Relaxed structures: P4SeO7

Hydrostatic pressure was applied to P4SeO7. The atoms and the lattice relaxed at each pressure.

P4SeO7 (P-1), relaxed in rev-vdW-DF2 (VASP):
{"group": "P-1", "cell": {"a": 6.715, "b": 7.147, "c": 8.163, "alpha": 93.78, "beta": 104.9, "gamma": 94.83}, "sites": [["O", "2i", 0.0099, 0.2916, 0.4314], ["O", "2i", 0.021, 0.6171, 0.8698], ["O", "2i", 0.035, 0.0462, 0.1977], ["O", "2i", 0.2573, 0.2256, 0.9189], ["O", "2i", 0.2786, 0.9693, 0.6872], ["O", "2i", 0.3074, 0.8825, 0.986], ["O", "2i", 0.3363, 0.6347, 0.7549], ["P", "2i", 0.1346, 0.273, 0.2742], ["P", "2i", 0.2052, 0.0262, 0.8562], ["P", "2i", 0.237, 0.7515, 0.5966], ["P", "2i", 0.2755, 0.6439, 0.9439], ["Se", "2i", 0.3521, 0.7154, 0.3884]]}

P4SeO7 (P-1), relaxed in r2SCAN+D3(BJ) (VASP):
{"group": "P-1", "cell": {"a": 6.654, "b": 7.111, "c": 8.13, "alpha": 93.28, "beta": 104.72, "gamma": 94.31}, "sites": [["O", "2i", 0.0081, 0.2905, 0.4254], ["O", "2i", 0.0249, 0.6174, 0.8733], ["O", "2i", 0.034, 0.0486, 0.1946], ["O", "2i", 0.254, 0.2214, 0.9175], ["O", "2i", 0.2772, 0.9669, 0.6887], ["O", "2i", 0.3086, 0.8792, 0.9855], ["O", "2i", 0.3377, 0.6346, 0.7573], ["P", "2i", 0.1313, 0.2719, 0.269], ["P", "2i", 0.205, 0.0236, 0.8568], ["P", "2i", 0.2377, 0.7516, 0.5997], ["P", "2i", 0.2784, 0.6428, 0.945], ["Se", "2i", 0.3485, 0.7163, 0.3911]]}

P4SeO7 (P-1), at 2 GPa, relaxed in rev-vdW-DF2 (VASP):
{"group": "P-1", "cell": {"a": 6.406, "b": 6.971, "c": 7.829, "alpha": 92.87, "beta": 104.48, "gamma": 93.74}, "sites": [["O", "2i", 0.0095, 0.6235, 0.871], ["O", "2i", 0.0231, 0.2932, 0.4474], ["O", "2i", 0.0464, 0.034, 0.2127], ["O", "2i", 0.2596, 0.237, 0.8968], ["O", "2i", 0.2797, 0.967, 0.6647], ["O", "2i", 0.3088, 0.8871, 0.9794], ["O", "2i", 0.3372, 0.626, 0.7489], ["P", "2i", 0.1534, 0.2653, 0.2827], ["P", "2i", 0.2038, 0.0328, 0.8395], ["P", "2i", 0.2344, 0.7429, 0.5804], ["P", "2i", 0.2742, 0.6427, 0.9462], ["Se", "2i", 0.3595, 0.6929, 0.3669]]}

P4SeO7 (P-1), at 2 GPa, relaxed in r2SCAN+D3(BJ) (VASP):
{"group": "P-1", "cell": {"a": 6.382, "b": 6.934, "c": 7.822, "alpha": 92.44, "beta": 104.35, "gamma": 93.43}, "sites": [["O", "2i", 0.0141, 0.6215, 0.873], ["O", "2i", 0.0197, 0.2919, 0.4408], ["O", "2i", 0.0441, 0.0381, 0.2081], ["O", "2i", 0.2557, 0.2323, 0.8982], ["O", "2i", 0.2783, 0.9655, 0.6685], ["O", "2i", 0.3099, 0.8827, 0.9795], ["O", "2i", 0.3381, 0.626, 0.7512], ["P", "2i", 0.1479, 0.2657, 0.2777], ["P", "2i", 0.2039, 0.0297, 0.8419], ["P", "2i", 0.2358, 0.7439, 0.5845], ["P", "2i", 0.2768, 0.6403, 0.9462], ["Se", "2i", 0.3556, 0.6972, 0.3711]]}

P4SeO7 (P-1), at 4 GPa, relaxed in rev-vdW-DF2 (VASP):
{"group": "P-1", "cell": {"a": 6.241, "b": 6.867, "c": 7.709, "alpha": 92.62, "beta": 105.21, "gamma": 93.36}, "sites": [["O", "2i", 0.006, 0.6214, 0.8716], ["O", "2i", 0.0321, 0.2953, 0.4533], ["O", "2i", 0.0556, 0.0326, 0.2169], ["O", "2i", 0.2556, 0.2423, 0.8944], ["O", "2i", 0.2787, 0.9682, 0.6611], ["O", "2i", 0.3107, 0.8882, 0.9816], ["O", "2i", 0.3401, 0.6232, 0.7496], ["P", "2i", 0.1653, 0.2677, 0.2862], ["P", "2i", 0.2006, 0.0349, 0.8376], ["P", "2i", 0.232, 0.741, 0.5774], ["P", "2i", 0.2776, 0.64, 0.95], ["Se", "2i", 0.3614, 0.6894, 0.3624]]}

P4SeO7 (P-1), at 4 GPa, relaxed in r2SCAN+D3(BJ) (VASP):
{"group": "P-1", "cell": {"a": 6.221, "b": 6.844, "c": 7.672, "alpha": 92.16, "beta": 104.55, "gamma": 93.31}, "sites": [["O", "2i", 0.0078, 0.622, 0.8729], ["O", "2i", 0.0284, 0.2935, 0.4486], ["O", "2i", 0.0514, 0.0349, 0.2141], ["O", "2i", 0.2561, 0.2376, 0.8926], ["O", "2i", 0.2785, 0.9658, 0.661], ["O", "2i", 0.3109, 0.8843, 0.9789], ["O", "2i", 0.3381, 0.6228, 0.7492], ["P", "2i", 0.1596, 0.2655, 0.2823], ["P", "2i", 0.2025, 0.0323, 0.8372], ["P", "2i", 0.2335, 0.7413, 0.5784], ["P", "2i", 0.2767, 0.6387, 0.948], ["Se", "2i", 0.3592, 0.6907, 0.3633]]}

P4SeO7 (P-1), at 6 GPa, relaxed in rev-vdW-DF2 (VASP):
{"group": "P-1", "cell": {"a": 6.128, "b": 6.792, "c": 7.603, "alpha": 92.38, "beta": 105.31, "gamma": 93.25}, "sites": [["O", "2i", 0.0016, 0.6221, 0.8722], ["O", "2i", 0.0382, 0.2962, 0.4581], ["O", "2i", 0.0605, 0.0295, 0.2209], ["O", "2i", 0.2567, 0.2465, 0.8911], ["O", "2i", 0.2796, 0.9688, 0.6565], ["O", "2i", 0.3113, 0.8892, 0.9818], ["O", "2i", 0.34, 0.6208, 0.7487], ["P", "2i", 0.1739, 0.2672, 0.2887], ["P", "2i", 0.2001, 0.037, 0.8349], ["P", "2i", 0.2303, 0.7393, 0.5738], ["P", "2i", 0.2777, 0.6383, 0.9519], ["Se", "2i", 0.3642, 0.6848, 0.3576]]}

P4SeO7 (P-1), at 6 GPa, relaxed in r2SCAN+D3(BJ) (VASP):
{"group": "P-1", "cell": {"a": 6.111, "b": 6.773, "c": 7.569, "alpha": 91.94, "beta": 104.78, "gamma": 93.15}, "sites": [["O", "2i", 0.0039, 0.6227, 0.8736], ["O", "2i", 0.0347, 0.2945, 0.4536], ["O", "2i", 0.0567, 0.0322, 0.2183], ["O", "2i", 0.2559, 0.2419, 0.8887], ["O", "2i", 0.2786, 0.9664, 0.6561], ["O", "2i", 0.3118, 0.8857, 0.9789], ["O", "2i", 0.3381, 0.6205, 0.7485], ["P", "2i", 0.168, 0.2653, 0.2852], ["P", "2i", 0.2014, 0.0345, 0.8341], ["P", "2i", 0.2316, 0.7395, 0.5747], ["P", "2i", 0.2773, 0.6376, 0.95], ["Se", "2i", 0.3609, 0.686, 0.3584]]}

P4SeO7 (P-1), at 8 GPa, relaxed in rev-vdW-DF2 (VASP):
{"group": "P-1", "cell": {"a": 6.042, "b": 6.731, "c": 7.522, "alpha": 92.22, "beta": 105.43, "gamma": 93.25}, "sites": [["O", "2i", 0.0018, 0.378, 0.1274], ["O", "2i", 0.0434, 0.297, 0.462], ["O", "2i", 0.0645, 0.0275, 0.2237], ["O", "2i", 0.2578, 0.2496, 0.8898], ["O", "2i", 0.2803, 0.9694, 0.6537], ["O", "2i", 0.3116, 0.8897, 0.9825], ["O", "2i", 0.3395, 0.6189, 0.7481], ["P", "2i", 0.181, 0.2677, 0.2906], ["P", "2i", 0.1995, 0.0384, 0.8335], ["P", "2i", 0.2287, 0.7383, 0.5712], ["P", "2i", 0.2778, 0.6366, 0.9536], ["Se", "2i", 0.3666, 0.6823, 0.3545]]}

P4SeO7 (P-1), at 8 GPa, relaxed in r2SCAN+D3(BJ) (VASP):
{"group": "P-1", "cell": {"a": 6.024, "b": 6.714, "c": 7.494, "alpha": 91.84, "beta": 105.1, "gamma": 92.95}, "sites": [["O", "2i", 0.0015, 0.6229, 0.8741], ["O", "2i", 0.0396, 0.2953, 0.4573], ["O", "2i", 0.0611, 0.0305, 0.2212], ["O", "2i", 0.2546, 0.2452, 0.887], ["O", "2i", 0.279, 0.967, 0.6536], ["O", "2i", 0.3127, 0.8866, 0.9799], ["O", "2i", 0.3387, 0.6188, 0.7485], ["P", "2i", 0.1744, 0.2656, 0.2873], ["P", "2i", 0.2004, 0.036, 0.8326], ["P", "2i", 0.2304, 0.7384, 0.5725], ["P", "2i", 0.2786, 0.6364, 0.9519], ["Se", "2i", 0.362, 0.6829, 0.3552]]}
